Relaxed structures: Li2PbMgP2O8

The amount of N in Li2PbMgP2O8 was varied, by putting it in place of one O atom (2-fold site) in cells of 42 and 14 atoms. In each cell the atoms and the lattice relaxed.

N substituting for O (2-fold site) in Li2PbMgP2O8 (P-3), 4.17% N, spin-polarized, relaxed in PBE (Quantum ESPRESSO):
42
Lattice="5.0882 -7.1101 0.0032 -2.5254 -7.0988 4.3932 -2.5045 -7.0801 -4.3507" pbc="T T T"
O 1.511 -15.518 -3.076
Li 0.048 -12.405 -2.913
P 0.032 -8.898 -2.904
O 0.011 -10.444 -2.835
O -1.922 -5.817 -2.79
O -0.545 -15.463 -1.559
O -0.567 -8.355 -1.57
O 2.574 -10.849 -1.46
Li -2.48 -8.86 -1.488
Li 2.546 -8.803 -1.456
P -2.485 -12.38 -1.409
P 2.585 -12.409 -1.44
O 1.103 -12.868 -1.272
O -2.52 -10.83 -1.327
O 1.1 -5.851 -1.293
O -1.628 -5.784 -0.256
O 3.437 -5.79 -0.273
O -1.605 -12.904 -0.234
Pb 0.147 -3.578 -0.191
Pb 0.189 -10.669 -0.06
Mg 0.026 -14.196 0.007
Mg 0.026 -7.103 0.015
Mg 5.073 -7.116 0.009
Pb 0.276 -17.769 0.08
O 1.725 -15.425 0.239
O -3.368 -15.522 0.281
O 1.665 -8.417 0.257
O -1.024 -15.504 1.315
O -1.056 -8.439 1.314
Li -2.495 -12.575 1.492
Li 2.591 -12.412 1.489
O 2.484 -10.463 1.459
P 2.547 -8.916 1.455
P -2.554 -8.811 1.47
O 0.637 -12.867 1.574
N -2.707 -10.46 1.605
O 0.608 -5.766 1.578
O 1.916 -15.377 2.788
P 0.034 -12.405 2.934
O -0.068 -10.858 2.947
Li 0.066 -8.899 2.928
O -1.449 -5.808 3.102

N substituting for O (2-fold site) in Li2PbMgP2O8 (P-3), 12.5% N, spin-polarized, relaxed in PBE (Quantum ESPRESSO):
14
Lattice="2.5512 0.0536 4.3847 2.5163 -0.018 -4.3646 0.0507 7.1813 0.0589" pbc="T T T"
Mg 2.521 -0.014 -4.348
O 3.098 1.321 -2.8
O 2.54 3.377 -1.459
P 2.508 1.819 -1.446
Li 2.547 5.391 -1.373
O 1.055 1.306 -1.274
O 3.407 1.346 -0.257
Pb 4.819 3.559 0.08
O 1.736 5.925 0.359
N 2.732 3.821 1.432
Li 2.512 1.762 1.495
O 4.059 6.043 1.462
P 2.616 5.472 1.551
O 1.973 5.89 2.913
